Relaxed structures: MnPt2Ni9

In MnPt2Ni9, every Ni atom was replaced by Fe, Co or Pd. Each began in the structure of MnPt2Ni9, and the atoms and the lattice relaxed within its symmetry.

MnPt2Pd9 (P-3m1), held on the lattice of MnPt2Ni9, spin-polarized, relaxed in PBEsol (VASP):
{"group": "P-3m1", "cell": {"a": 5.053, "c": 6.195}, "sites": [["Mn", "1a", 0, 0, 0], ["Pd", "3e", 0, 0.5, 0], ["Pd", "6i", 0.1651, 0.3303, 0.3291], ["Pt", "2d", "1/3", "2/3", 0.6659]]}
